Orthorhombic ScGeNO2 from first principles

This crystal was built from ScHfNO2 (I212121; itself made from LaTiNO2 by substitution) by replacing Hf by Ge.

Structure relaxed by HSE06 in the program VASP. Also run on that structure: RPA@r2SCAN (VASP). Relaxed separately: r2SCAN (VASP) and the machine-learned potential MACE-MPA-0.

Computing times, on virtual CPUs of a shared Intel Xeon server
Method | k-points | One run
HSE06 (VASP) | 3×3×3 | 6.6 min on 12 CPUs
r2SCAN (VASP) | 7×7×7 | 4.2 min on 2 CPUs
r2SCAN (VASP, second run) | 7×7×7 | 6.3 min on 1 CPU
TM (VASP) | 7×7×7 | 6.5 min on 1 CPU
PBE0 (VASP) | 3×3×3 | 6.6 min on 12 CPUs
RPA@r2SCAN (VASP) | n/a | 64 min on 16 CPUs
MACE-MPA-0 | n/a | under 1 s on 1 CPU
One run is the wall time to compute the 10-atom cell from scratch, at fixed geometry with those k-points, plus any analysis of its bands, orbitals and charges, which differs between methods. Semilocal runs correct the energies, forces and stresses of HSE06 (VASP) and PBE0 (VASP) for a coarse k-mesh, and a single run's time leaves them out. The RPA's time for a cell covers about twenty starts of its program, on the primitive cell and several k-meshes, which count as one run.

The RPA's numerical error is about 5 meV per atom in a crystal with a clear gap and 15 in one without, or at times three times that, so it doesn't resolve smaller differences. The HSE06 k-mesh is coarse, which can put its gap about 0.05 eV off.

The crystal is orthorhombic, I212121 (No. 24), with a = 5.112 Å, b = 5.232 Å, c = 7.577 Å. Its sites are N 4c (0, 1/4, 0.420); O 4a (0.620, 0, 1/4), 4c (0, 1/4, 0.063); Sc 4a (0.213, 0, 1/4); Ge 4b (1/4, 0.521, 0). Sc has 2 N at 2.14 and 3 O at 2.09 to 2.22 Å; Ge has 2 N at 1.85 and 4 O at 1.97 to 2.01 Å.

Property | Method and value
Band gap (eV) | HSE06 gives 2.74, r2SCAN gives 1.79
Formation energy (eV/atom) | HSE06 gives −1.841, r2SCAN gives −1.952, RPA@r2SCAN gives −1.892, MACE-MPA-0 gives −1.834
Volume per atom (Å³) | HSE06 gives 10.13, r2SCAN gives 10.20, MACE-MPA-0 gives 10.53
Harmonic-mean electron mass (m_e) | HSE06 gives 0.521, r2SCAN gives 0.527
Harmonic-mean hole mass (m_e) | HSE06 gives 1.22, r2SCAN gives 1.33

In HSE06 the gap is indirect; the conduction edge is mainly Ge s and Sc d. PBE0 typically makes a semiconductor's gap 0.5 eV too wide. The hybrid PBE0 in the program VASP disagrees on the band gap, giving 3.47 eV.

At 0 K, MACE-MPA-0 finds it unstable, with imaginary vibration at the zone centre (down to 114i cm⁻¹).